Relaxed structures from a DFT study of Fe on Si's site in Si2ON2 (Cmc21)

They can include metastable forms and reference structures, such as a clean host or a free molecule. Learned potentials proposed many of the starting structures, and made any amorphous part.

A periodic cell (FeN64O32Si63, atomic moments summing to 3.7 μB), relaxed in r2SCAN:
160
Lattice="-8.8846 0 9.712 8.8846 0 9.712 -8.8846 11.0019 0" pbc="T T T"
N -6.346 7.515 0.738
Si -2.911 1.928 2.444
Si -1.58 4.672 2.429
Si -6.013 7.409 2.423
Si -7.346 10.158 2.428
O -4.443 7.094 2.69
O -8.914 9.854 2.724
N -1.978 0.685 3.186
N 1.948 0.672 3.162
N -2.514 3.437 3.185
N -6.948 6.173 3.175
N -6.399 8.919 3.175
Si 1.572 0.818 4.837
Si -6.02 3.574 4.844
Si -7.316 6.32 4.849
Si -6.02 9.07 4.847
Si -1.577 0.829 4.851
Si -2.873 3.584 4.861
Si -1.572 6.334 4.856
Si -11.761 9.079 4.861
O -0.001 1.146 5.082
O -4.449 3.902 5.102
O -8.885 6.651 5.102
O -4.449 9.401 5.099
N -6.374 2.055 5.593
N -2.487 2.077 5.613
N 2.504 2.051 5.603
N -6.953 4.807 5.603
N -1.95 4.827 5.613
N -6.383 7.557 5.602
N -2.496 7.575 5.615
N -10.838 10.324 5.612
N -6.95 10.31 5.599
Si -5.977 1.932 7.263
Si -2.846 1.927 7.286
Si 2.872 1.905 7.276
Si -7.317 4.666 7.278
Si -1.569 4.677 7.283
Si 1.571 4.658 7.275
Si -11.753 7.421 7.286
Si -6.018 7.417 7.277
Si -2.87 7.423 7.287
Si -10.463 10.171 7.284
Si -7.32 10.164 7.273
Si -1.574 10.18 7.301
O -4.417 1.61 7.53
O 4.446 1.581 7.529
O -8.889 4.337 7.532
O 0 4.344 7.523
O -4.444 7.098 7.527
O -8.892 9.836 7.522
N -6.884 0.644 7.95
N -1.935 0.68 8.043
N 1.939 0.669 8.031
N -6.373 3.433 8.023
N -2.479 3.433 8.042
N 2.492 3.414 8.03
N -10.825 6.185 8.043
N -6.952 6.18 8.029
N -1.939 6.185 8.041
N 1.946 6.163 8.03
N -11.395 8.934 8.043
N -6.392 8.926 8.029
N -2.501 8.934 8.044
Fe -7.403 0.838 9.688
Si -1.578 0.831 9.718
Si 1.567 0.818 9.704
Si -5.982 3.607 9.699
Si -2.854 3.592 9.711
Si 2.849 3.569 9.705
Si 5.975 3.591 9.714
Si -10.467 6.328 9.718
Si -7.324 6.324 9.704
Si -1.566 6.332 9.716
Si 1.57 6.307 9.702
Si -14.908 9.035 9.694
Si -11.769 9.083 9.716
Si -6.026 9.071 9.703
Si -2.883 9.068 9.715
Si 7.244 0.836 9.766
O 4.409 3.945 9.946
O -4.415 3.977 9.924
O 0.006 6.668 9.95
O -0.003 1.146 9.96
O -8.894 6.652 9.96
O -13.347 9.412 9.95
O -4.454 9.394 9.951
O -9.03 1.272 10.249
N -6.298 2.126 10.475
N -2.504 2.076 10.471
N 2.5 2.054 10.46
N 6.268 2.066 10.467
N -10.847 4.816 10.47
N -6.945 4.82 10.458
N -1.923 4.822 10.472
N 1.903 4.793 10.457
N -11.396 7.571 10.469
N -6.392 7.561 10.452
N -2.503 7.564 10.471
N -15.916 10.191 10.454
N -10.844 10.324 10.472
N -6.953 10.31 10.458
N -1.974 10.307 10.482
Si -6.004 1.926 12.139
Si -2.868 1.925 12.148
Si 2.849 1.915 12.139
Si -7.317 4.662 12.131
Si -1.577 4.674 12.148
Si 1.557 4.665 12.136
Si -11.759 7.426 12.146
Si -6.022 7.409 12.124
Si -2.879 7.417 12.144
Si -10.463 10.173 12.143
Si -7.322 10.161 12.131
Si -1.596 10.175 12.154
O -4.434 1.591 12.413
O 4.411 1.592 12.427
O -8.893 4.345 12.378
O -0.009 4.342 12.402
O -4.451 7.084 12.377
O -8.893 9.832 12.377
N -1.935 0.684 12.901
N 1.922 0.671 12.885
N -6.392 3.43 12.901
N -2.504 3.435 12.903
N 2.487 3.428 12.886
N -10.827 6.187 12.895
N -6.952 6.176 12.885
N -1.947 6.184 12.902
N -11.388 8.935 12.902
N -6.386 8.921 12.877
N -2.521 8.928 12.899
Si -6.015 9.056 14.548
Si -1.571 0.83 14.576
Si 1.569 0.811 14.562
Si -6.017 3.568 14.567
Si -2.872 3.579 14.577
Si -7.316 6.312 14.558
Si -1.574 6.329 14.574
Si -11.759 9.084 14.576
O 0.002 1.149 14.827
O -4.446 3.896 14.822
O -8.884 6.652 14.813
O -4.451 9.395 14.815
N -2.491 2.073 15.335
N -6.948 4.805 15.317
N -1.948 4.822 15.331
N -6.375 7.546 15.306
N -2.496 7.572 15.328
N -10.838 10.327 15.339
N -6.969 10.281 15.286
Si -2.866 1.923 17.008
Si -1.576 4.672 17.004
Si -6.008 7.393 16.979
Si -7.308 10.129 16.963
O -4.438 7.075 17.234
O -8.883 9.854 17.24
N -6.389 8.9 17.731
N -1.925 0.693 17.78
N -2.513 3.438 17.759

A periodic cell (FeN64O32Si63, charge +2, atomic moments summing to 1.8 μB), relaxed in r2SCAN:
160
Lattice="-8.8846 0 9.712 8.8846 0 9.712 -8.8846 11.0019 0" pbc="T T T"
N -6.403 7.585 0.754
Si -2.882 1.926 2.446
Si -1.575 4.671 2.43
Si -6.017 7.42 2.436
Si -7.321 10.173 2.475
O -8.889 9.851 2.602
O -4.447 7.104 2.657
N -1.941 0.682 3.177
N 1.938 0.683 3.19
N -2.505 3.433 3.185
N -6.95 6.189 3.182
N -6.385 8.938 3.185
Si -6.016 3.591 4.846
Si -1.575 0.827 4.855
Si 1.565 0.833 4.881
Si -2.871 3.58 4.861
Si -7.32 6.335 4.856
Si -1.575 6.328 4.854
Si -11.75 9.079 4.858
Si -6.006 9.081 4.87
O -0.004 1.161 5.095
O -4.446 3.896 5.115
O -8.888 6.662 5.106
O -4.439 9.415 5.1
N -6.384 2.067 5.612
N -2.503 2.065 5.611
N 2.502 2.072 5.609
N -6.95 4.819 5.606
N -1.944 4.819 5.61
N -6.382 7.568 5.608
N -2.507 7.565 5.606
N -10.818 10.317 5.606
N -6.945 10.319 5.609
Si -2.84 1.917 7.287
Si 2.863 1.919 7.288
Si -5.956 1.962 7.258
Si -7.335 4.682 7.272
Si -1.571 4.676 7.281
Si 1.566 4.666 7.282
Si -11.746 7.421 7.282
Si -6.015 7.419 7.284
Si -2.878 7.412 7.277
Si -10.447 10.167 7.279
Si -7.313 10.168 7.287
Si -1.602 10.169 7.28
O 4.434 1.594 7.53
O -8.893 4.331 7.535
O -0.002 4.345 7.532
O -4.447 7.083 7.531
O -8.88 9.833 7.529
O -4.423 1.591 7.555
N -6.872 0.643 8.033
N -1.926 0.675 8.038
N 1.938 0.678 8.038
N -6.398 3.427 8.033
N -2.492 3.43 8.037
N 2.495 3.431 8.037
N -10.825 6.181 8.038
N -6.947 6.176 8.039
N -1.944 6.182 8.037
N 1.94 6.18 8.037
N -11.38 8.933 8.036
N -6.385 8.928 8.037
N -2.509 8.925 8.035
Si -1.556 0.822 9.711
Si 1.575 0.826 9.713
Si 7.208 0.814 9.7
Fe -7.33 0.853 9.712
Si -11.771 3.6 9.703
Si -5.996 3.634 9.682
Si -2.841 3.567 9.711
Si 2.862 3.579 9.709
Si -10.462 6.325 9.711
Si -7.325 6.335 9.709
Si -1.579 6.329 9.709
Si 1.554 6.323 9.705
Si -14.846 9.035 9.671
Si -11.728 9.079 9.71
Si -6.021 9.074 9.711
Si -2.889 9.059 9.705
O -13.315 9.424 9.948
O -8.964 1.247 9.986
O 0.007 1.159 9.966
O -4.431 3.874 9.958
O 4.431 3.913 9.96
O -8.891 6.649 9.965
O -0.007 6.668 9.956
O -4.45 9.401 9.961
N -6.329 2.07 10.479
N -2.488 2.06 10.466
N 2.5 2.07 10.467
N 6.352 2.075 10.468
N -10.83 4.814 10.467
N -6.947 4.808 10.466
N -1.94 4.818 10.466
N 1.94 4.826 10.467
N -11.389 7.567 10.463
N -6.388 7.561 10.466
N -2.509 7.562 10.466
N -15.795 10.317 10.457
N -10.814 10.317 10.468
N -6.943 10.316 10.466
N -1.963 10.313 10.457
Si -2.84 1.918 12.14
Si 2.865 1.922 12.139
Si -7.318 4.671 12.146
Si -1.573 4.675 12.142
Si 1.565 4.675 12.141
Si -11.752 7.423 12.138
Si -6.015 7.418 12.138
Si -2.874 7.418 12.142
Si -10.446 10.166 12.143
Si -7.312 10.17 12.137
Si -1.594 10.174 12.133
Si -5.98 1.908 12.207
O -4.42 1.56 12.373
O 4.436 1.589 12.392
O -8.886 4.332 12.381
O -0.003 4.343 12.387
O -4.445 7.094 12.389
O -8.879 9.836 12.398
N -1.923 0.679 12.897
N 1.939 0.68 12.898
N -6.378 3.426 12.891
N -2.504 3.432 12.889
N 2.499 3.435 12.891
N -10.828 6.182 12.892
N -6.946 6.178 12.891
N -1.942 6.183 12.894
N -11.386 8.933 12.891
N -6.381 8.932 12.894
N -2.499 8.932 12.894
Si -1.57 0.827 14.572
Si 1.565 0.83 14.563
Si -6.01 3.586 14.578
Si -2.868 3.582 14.563
Si -7.321 6.327 14.563
Si -1.573 6.329 14.568
Si -11.754 9.074 14.564
Si -5.997 9.072 14.558
O 0.003 1.15 14.841
O -4.441 3.907 14.811
O -8.888 6.658 14.814
O -4.438 9.414 14.823
N -2.504 2.067 15.315
N -6.947 4.819 15.321
N -1.94 4.817 15.319
N -6.382 7.566 15.314
N -2.504 7.568 15.321
N -10.825 10.315 15.321
N -6.944 10.315 15.329
Si -2.889 1.935 16.981
Si -1.579 4.672 16.992
Si -6.003 7.391 16.976
Si -7.339 10.104 16.973
O -4.437 7.099 17.249
O -8.9 9.886 17.276
N -1.969 0.683 17.742
N -2.513 3.434 17.747
N -6.39 8.913 17.739

A periodic cell (FeN64O32Si63, charge -3, atomic moments summing to 2.9 μB), relaxed in r2SCAN:
160
Lattice="-8.8846 0 9.712 8.8846 0 9.712 -8.8846 11.0019 0" pbc="T T T"
N -6.322 7.51 0.743
O -0.297 0.861 1.436
Si -10.291 10.307 2.346
Si -2.854 1.914 2.404
Si -1.566 4.668 2.418
Si -6.003 7.428 2.427
Si -7.315 10.167 2.417
O -4.43 7.069 2.692
O -8.844 9.753 2.881
N -2.06 0.657 3.248
N 2.008 0.651 3.218
N -2.488 3.433 3.179
N -6.934 6.179 3.184
N -6.357 8.913 3.207
Si 1.572 0.813 4.844
Si -2.864 3.574 4.849
Si -1.561 6.323 4.85
Si -11.726 9.103 4.797
Si -1.594 0.823 4.862
Si -6.006 3.578 4.855
Si -7.309 6.327 4.856
Si -6.018 9.072 4.861
O -0.009 1.141 5.097
O -4.432 3.935 5.079
O -8.883 6.645 5.101
O -4.442 9.386 5.138
N -6.355 2.076 5.589
N -2.504 2.078 5.63
N 2.481 2.061 5.632
N -6.937 4.82 5.61
N -1.931 4.814 5.607
N -6.391 7.563 5.625
N -2.494 7.558 5.603
N -10.836 10.323 5.635
N -6.943 10.311 5.631
Si -6.084 1.901 7.31
Si -2.913 1.922 7.292
Si 2.872 1.918 7.292
Si -7.301 4.667 7.291
Si -1.572 4.664 7.282
Si 1.577 4.675 7.289
Si -11.759 7.435 7.267
Si -6.022 7.417 7.292
Si -2.874 7.419 7.279
Si -10.471 10.179 7.295
Si -7.319 10.173 7.292
Si -1.577 10.178 7.297
O -4.477 1.6 7.532
O 4.444 1.61 7.532
O 0.002 4.342 7.531
O -8.887 4.368 7.511
O -4.448 7.077 7.52
O -8.894 9.866 7.558
N -7.099 0.73 7.898
N -2.496 3.428 8.041
N 2.493 3.428 8.046
N -6.367 3.455 8.034
N -10.837 6.19 8.031
N -6.956 6.189 8.042
N -1.94 6.176 8.031
N 1.949 6.182 8.037
N -11.382 8.929 8.047
N -6.399 8.927 8.047
N -2.537 8.926 8.018
N -1.969 0.686 8.05
N 1.94 0.68 8.053
Si -1.601 0.834 9.721
Si 1.557 0.826 9.721
Fe -7.857 0.907 9.724
Si -6.006 3.545 9.734
Si -2.883 3.597 9.712
Si 2.869 3.573 9.717
Si -10.467 6.328 9.707
Si -7.317 6.319 9.719
Si -1.566 6.33 9.708
Si 1.59 6.326 9.716
Si -14.95 9.1 9.739
Si -11.78 9.078 9.715
Si -6.03 9.074 9.72
Si -2.88 9.079 9.702
Si 7.542 0.827 9.806
O -4.429 4.002 9.916
O -8.894 6.662 9.948
O 0.01 6.65 9.949
O -13.341 9.384 9.944
O -0.02 1.15 9.959
O 4.439 3.908 9.95
O -4.463 9.384 9.953
N 6.381 2.058 10.44
N -2.516 7.549 10.443
N -1.956 10.276 10.425
N -6.323 2.111 10.491
N -2.52 2.081 10.475
N 2.481 2.067 10.471
N -10.836 4.82 10.459
N -6.936 4.83 10.468
N -1.914 4.811 10.461
N 1.923 4.8 10.464
N -11.383 7.571 10.471
N -6.399 7.567 10.472
N -15.892 10.196 10.512
N -10.844 10.321 10.473
N -6.96 10.316 10.472
Si -6.023 1.906 12.101
Si 2.864 1.926 12.146
Si -7.292 4.652 12.136
Si -1.573 4.686 12.141
Si 1.571 4.677 12.141
Si -11.755 7.42 12.144
Si -5.997 7.418 12.139
Si -2.836 7.483 12.133
Si -10.468 10.181 12.146
Si -2.887 1.932 12.155
Si -7.315 10.173 12.153
O 4.437 1.643 12.359
O -8.878 4.377 12.383
O -0.001 4.354 12.395
O -4.417 7.13 12.38
O -8.893 9.847 12.382
O -4.435 1.617 12.457
N -1.937 0.692 12.894
N 1.944 0.681 12.899
N -6.399 3.42 12.923
N -2.493 3.445 12.902
N 2.493 3.439 12.892
N -10.817 6.183 12.889
N -6.914 6.172 12.898
N -1.938 6.199 12.884
N -11.393 8.934 12.898
N -6.388 8.925 12.887
N -2.439 8.983 12.854
Si -1.568 0.828 14.577
Si 1.589 0.82 14.595
Si -6.023 3.559 14.574
Si -2.874 3.574 14.577
Si -7.292 6.321 14.566
Si -1.575 6.341 14.558
Si -11.756 9.079 14.577
Si -6.008 9.078 14.564
O 0.006 1.157 14.791
O -4.447 3.894 14.828
O -8.871 6.646 14.801
O -4.428 9.393 14.775
N -2.494 2.07 15.329
N -6.936 4.814 15.333
N -1.954 4.831 15.318
N -6.372 7.561 15.319
N -2.491 7.587 15.309
N -10.836 10.321 15.316
N -6.955 10.289 15.298
Si -2.844 1.892 17.022
Si -1.579 4.675 16.992
Si -6.022 7.45 17.004
Si -7.35 10.203 17.013
O -4.444 7.101 17.224
O -8.912 9.73 17.158
N -2.503 3.437 17.741
N -1.943 0.663 17.76
N -6.393 8.944 17.751
Si -2.867 3.549 19.42

A periodic cell (FeN64O32Si63, charge -1, atomic moments summing to 4.6 μB), relaxed in r2SCAN:
160
Lattice="-8.8846 0 9.712 8.8846 0 9.712 -8.8846 11.0019 0" pbc="T T T"
N -6.337 7.51 0.739
Si -2.931 1.929 2.434
Si -1.576 4.667 2.418
Si -6.011 7.416 2.424
Si -7.32 10.161 2.422
O -4.438 7.095 2.695
O -8.902 9.88 2.735
N -1.984 0.694 3.177
N 1.972 0.674 3.172
N -2.518 3.44 3.175
N -6.944 6.178 3.177
N -6.401 8.91 3.196
Si -1.58 0.837 4.841
Si 1.574 0.82 4.833
Si -6.014 3.581 4.836
Si -1.571 6.336 4.847
Si -11.76 9.086 4.849
Si -2.875 3.588 4.85
Si -7.314 6.322 4.852
Si -6.023 9.068 4.856
O -0.003 1.145 5.076
O -4.444 3.929 5.089
O -8.885 6.654 5.099
O -4.45 9.397 5.108
N -6.358 2.066 5.562
N -2.492 2.083 5.605
N 2.488 2.061 5.61
N -6.95 4.81 5.603
N -1.943 4.828 5.602
N -6.388 7.558 5.614
N -2.498 7.575 5.608
N -10.842 10.331 5.608
N -6.948 10.314 5.607
Si -6.014 1.915 7.25
Si -2.865 1.933 7.277
Si 2.855 1.916 7.279
Si -7.312 4.655 7.282
Si -1.571 4.681 7.275
Si 1.569 4.671 7.274
Si -11.756 7.425 7.281
Si -6.021 7.413 7.285
Si -2.874 7.428 7.282
Si -10.467 10.18 7.281
Si -7.321 10.171 7.277
Si -1.578 10.18 7.291
O -4.432 1.619 7.509
O 4.428 1.597 7.519
O -8.891 4.341 7.521
O -0.002 4.356 7.52
O -4.446 7.093 7.527
O -8.895 9.848 7.522
N -6.962 0.676 7.865
N -1.948 0.688 8.039
N 1.928 0.678 8.037
N -6.371 3.429 8.029
N -2.472 3.434 8.035
N 2.476 3.421 8.033
N -10.831 6.183 8.038
N -6.953 6.175 8.033
N -1.942 6.189 8.035
N 1.945 6.173 8.028
N -11.388 8.935 8.035
N -6.395 8.929 8.03
N -2.514 8.937 8.039
Si -1.592 0.837 9.715
Si 1.558 0.824 9.71
Fe -7.368 0.883 9.701
Si 7.226 0.873 9.741
Si -5.957 3.599 9.709
Si -2.853 3.607 9.703
Si 2.837 3.58 9.706
Si 5.952 3.592 9.711
Si -10.469 6.327 9.712
Si -7.322 6.318 9.707
Si -1.56 6.341 9.708
Si 1.574 6.32 9.702
Si -14.918 9.053 9.706
Si -11.771 9.084 9.707
Si -6.028 9.075 9.704
Si -2.88 9.083 9.713
O 4.391 3.988 9.933
O -4.397 4.056 9.883
O 0.008 6.691 9.943
O -13.339 9.4 9.935
O -0.015 1.158 9.961
O -8.895 6.646 9.96
O -4.457 9.398 9.955
O -9.082 1.372 10.108
N -6.187 2.139 10.508
N -2.526 2.083 10.47
N 2.498 2.061 10.461
N 6.181 2.059 10.454
N -10.849 4.813 10.461
N -6.934 4.82 10.458
N -1.9 4.825 10.464
N 1.882 4.798 10.454
N -11.389 7.576 10.466
N -6.395 7.564 10.454
N -2.5 7.571 10.463
N -15.871 10.187 10.493
N -10.846 10.327 10.468
N -6.958 10.313 10.458
N -1.968 10.325 10.468
Si 2.838 1.919 12.144
Si -7.308 4.653 12.128
Si -1.569 4.685 12.144
Si 1.557 4.675 12.135
Si -11.757 7.427 12.141
Si -6.018 7.41 12.124
Si -2.873 7.431 12.136
Si -10.459 10.177 12.138
Si -7.324 10.164 12.133
Si -1.579 10.192 12.137
Si -5.966 1.929 12.152
Si -2.862 1.931 12.157
O -8.888 4.346 12.374
O -0.007 4.349 12.416
O -4.443 7.088 12.371
O -8.893 9.816 12.368
O -4.406 1.594 12.508
O 4.396 1.593 12.458
N -1.91 0.693 12.89
N 1.902 0.68 12.88
N -6.385 3.434 12.915
N -2.497 3.449 12.898
N 2.489 3.44 12.877
N -10.822 6.185 12.885
N -6.947 6.173 12.881
N -1.944 6.194 12.895
N -11.394 8.942 12.894
N -6.38 8.924 12.867
N -2.507 8.94 12.889
Si -6.02 9.061 14.542
Si -1.566 0.832 14.573
Si 1.57 0.816 14.568
Si -6.02 3.573 14.576
Si -2.874 3.583 14.572
Si -7.312 6.321 14.553
Si -1.574 6.334 14.569
Si -11.761 9.087 14.569
O 0.001 1.16 14.828
O -4.446 3.903 14.83
O -8.883 6.658 14.806
O -4.451 9.399 14.801
N -2.497 2.074 15.324
N -6.948 4.816 15.318
N -1.95 4.827 15.325
N -6.374 7.55 15.303
N -2.496 7.578 15.321
N -10.84 10.329 15.325
N -6.978 10.274 15.266
Si -2.881 1.922 16.995
Si -1.579 4.669 17
Si -6.015 7.417 16.982
Si -7.323 10.16 16.959
O -4.441 7.089 17.227
O -8.899 9.815 17.214
N -6.396 8.916 17.732
N -1.973 0.679 17.759
N -2.524 3.438 17.753

A periodic cell (FeN64O32Si63, charge +1, atomic moments summing to 0.9 μB), relaxed in r2SCAN:
160
Lattice="-8.8846 0 9.712 8.8846 0 9.712 -8.8846 11.0019 0" pbc="T T T"
N -6.388 7.584 0.752
Si -2.888 1.928 2.445
Si -1.574 4.671 2.428
Si -6.011 7.424 2.432
Si -7.321 10.172 2.452
O -8.892 9.855 2.636
O -4.44 7.106 2.667
N -1.946 0.686 3.18
N 1.94 0.683 3.181
N -2.504 3.435 3.188
N -6.942 6.19 3.18
N -6.385 8.939 3.183
Si -1.575 0.829 4.856
Si 1.568 0.83 4.868
Si -6.017 3.586 4.856
Si -2.872 3.58 4.862
Si -7.314 6.337 4.854
Si -1.572 6.329 4.854
Si -11.751 9.08 4.859
Si -6.01 9.085 4.864
O -0.002 1.157 5.095
O -4.446 3.901 5.112
O -8.883 6.66 5.104
O -4.44 9.412 5.099
N -6.388 2.068 5.617
N -2.504 2.066 5.613
N 2.499 2.069 5.611
N -6.946 4.824 5.609
N -1.943 4.82 5.61
N -6.382 7.573 5.609
N -2.501 7.568 5.607
N -10.822 10.32 5.609
N -6.944 10.322 5.613
Si -5.988 1.946 7.277
Si -2.855 1.919 7.289
Si 2.864 1.922 7.288
Si -7.323 4.679 7.277
Si -1.569 4.675 7.281
Si 1.57 4.669 7.282
Si -11.745 7.422 7.284
Si -6.012 7.423 7.283
Si -2.872 7.416 7.279
Si -10.448 10.172 7.281
Si -7.31 10.172 7.29
Si -1.591 10.169 7.284
O -4.436 1.595 7.548
O 4.436 1.598 7.528
O -8.886 4.337 7.532
O 0 4.346 7.53
O -4.442 7.09 7.528
O -8.88 9.843 7.529
N -6.906 0.653 8.041
N -1.934 0.679 8.041
N 1.941 0.682 8.041
N -6.389 3.432 8.039
N -2.49 3.43 8.038
N 2.495 3.432 8.04
N -10.821 6.181 8.039
N -6.941 6.179 8.038
N -1.94 6.183 8.037
N 1.946 6.18 8.036
N -11.373 8.932 8.038
N -6.381 8.931 8.04
N -2.506 8.927 8.037
Si -1.561 0.826 9.714
Si 1.576 0.829 9.716
Si 7.221 0.83 9.707
Fe -7.35 0.869 9.743
Si -11.774 3.593 9.708
Si -5.979 3.618 9.692
Si -2.842 3.579 9.712
Si 2.862 3.583 9.714
Si -10.454 6.323 9.712
Si -7.314 6.329 9.71
Si -1.568 6.332 9.709
Si 1.566 6.331 9.706
Si -14.848 9.057 9.684
Si -11.724 9.079 9.711
Si -6.017 9.078 9.714
Si -2.879 9.066 9.708
O -4.417 3.924 9.948
O -13.303 9.419 9.95
O 0.006 1.159 9.963
O -8.975 1.296 9.972
O 4.43 3.926 9.956
O -8.883 6.645 9.964
O 0.002 6.675 9.955
O -4.444 9.404 9.962
N -6.288 2.075 10.475
N -2.495 2.066 10.467
N 2.5 2.072 10.471
N 6.329 2.071 10.471
N -10.83 4.813 10.467
N -6.937 4.808 10.466
N -1.922 4.819 10.465
N 1.937 4.828 10.467
N -11.379 7.567 10.464
N -6.385 7.564 10.467
N -2.499 7.566 10.468
N -15.801 10.307 10.456
N -10.81 10.318 10.47
N -6.94 10.319 10.471
N -1.953 10.319 10.46
Si -2.847 1.922 12.144
Si 2.862 1.924 12.145
Si -7.314 4.67 12.142
Si -1.566 4.677 12.141
Si 1.571 4.677 12.141
Si -11.749 7.425 12.138
Si -6.012 7.421 12.14
Si -2.87 7.421 12.141
Si -10.446 10.172 12.145
Si -7.309 10.172 12.143
Si -1.59 10.178 12.139
Si -5.986 1.917 12.187
O -4.422 1.577 12.398
O 4.431 1.595 12.407
O -8.884 4.338 12.38
O 0.003 4.348 12.394
O -4.441 7.095 12.386
O -8.877 9.839 12.395
N -1.923 0.684 12.898
N 1.939 0.682 12.903
N -6.378 3.432 12.896
N -2.498 3.437 12.891
N 2.497 3.437 12.898
N -10.825 6.182 12.892
N -6.942 6.178 12.891
N -1.939 6.185 12.895
N -11.381 8.935 12.893
N -6.38 8.931 12.897
N -2.501 8.935 12.895
Si -1.57 0.828 14.574
Si 1.568 0.826 14.572
Si -6.011 3.582 14.578
Si -2.867 3.583 14.565
Si -7.316 6.328 14.563
Si -1.569 6.331 14.568
Si -11.753 9.078 14.565
Si -6.004 9.075 14.566
O 0.002 1.151 14.837
O -4.439 3.905 14.815
O -8.885 6.657 14.813
O -4.438 9.408 14.821
N -2.501 2.071 15.319
N -6.942 4.821 15.321
N -1.94 4.82 15.322
N -6.383 7.566 15.318
N -2.498 7.569 15.323
N -10.824 10.317 15.324
N -6.942 10.314 15.333
Si -2.883 1.933 16.986
Si -1.573 4.671 16.995
Si -6.003 7.401 16.983
Si -7.326 10.126 16.991
O -4.434 7.095 17.244
O -8.895 9.867 17.264
N -1.967 0.68 17.746
N -6.376 8.919 17.743
N -2.507 3.435 17.75

A periodic cell (FeN32O16Si31, charge +2, net moment 2 μB), relaxed in HSE06:
80
Lattice="8.8846 -5.5009 0 -8.8846 -5.5009 0 0 -5.5009 -9.712" pbc="T T T"
Fe -7.32 -10.151 -9.71
O -0.045 -15.287 -9.454
O 4.443 -12.65 -9.462
O -4.437 -12.581 -9.466
O -0.001 -9.846 -9.465
N 2.533 -14.453 -8.957
N -2.509 -14.425 -8.952
N 1.943 -11.684 -8.956
N 6.916 -11.684 -8.963
N -6.904 -11.65 -8.974
N -2.484 -8.942 -8.954
N 2.474 -8.914 -8.956
N -1.937 -11.685 -8.95
Si -1.564 -11.835 -7.277
Si 1.567 -11.826 -7.277
Si -2.838 -9.089 -7.282
Si 2.867 -9.08 -7.28
Si 6.01 -9.073 -7.269
Si -1.598 -6.325 -7.288
Si -5.976 -9.094 -7.212
Si 1.553 -6.321 -7.23
O -4.422 -9.434 -7.062
O 4.434 -9.394 -7.058
O -0.007 -6.645 -7.121
O 0.008 -12.171 -7.041
N -2.496 -13.071 -6.524
N 2.507 -13.072 -6.535
N -6.944 -10.315 -6.522
N -1.927 -10.326 -6.523
N 1.945 -10.32 -6.523
N 6.931 -10.323 -6.531
N -2.493 -7.576 -6.532
N 2.49 -7.563 -6.532
Si -1.572 -10.174 -4.85
Si 1.56 -10.165 -4.856
Si -5.993 -7.414 -4.853
Si -2.861 -7.42 -4.858
Si 2.875 -7.404 -4.854
Si 6.014 -7.424 -4.854
Si -1.582 -4.672 -4.857
Si 1.552 -4.658 -4.84
O 0 -9.854 -4.585
O -4.434 -7.09 -4.614
O 4.439 -7.101 -4.607
O -0.01 -4.335 -4.619
N -1.948 -11.684 -4.099
N 1.955 -11.671 -4.085
N -6.392 -8.921 -4.107
N -2.498 -8.93 -4.105
N 2.488 -8.923 -4.096
N 6.38 -8.935 -4.101
N -1.94 -6.182 -4.104
N 1.939 -6.172 -4.105
Si 2.933 -9.026 -2.456
Si -7.344 -6.406 -2.45
Si -2.877 -9.066 -2.441
Si -1.573 -6.333 -2.434
Si 1.547 -6.323 -2.442
Si 7.285 -6.328 -2.433
Si -2.847 -3.59 -2.43
Si 2.879 -3.606 -2.446
O -0.015 -12.11 -2.15
O -4.444 -9.399 -2.177
O 4.455 -9.415 -2.16
O -0.005 -6.669 -2.18
N -1.968 -10.32 -1.679
N -6.397 -7.59 -1.68
N -2.5 -7.569 -1.674
N 2.484 -7.571 -1.678
N 6.389 -7.58 -1.674
N -1.938 -4.828 -1.671
N 1.948 -4.829 -1.674
N 2.014 -10.354 -1.638
Si -2.853 -7.407 -0.005
Si 2.883 -7.361 -0.035
Si -1.568 -4.682 -0.001
Si 1.552 -4.67 -0.01
Si 7.215 -4.686 -0.014
Si -2.857 -1.951 -0.005
Si 2.923 -1.971 -0.041
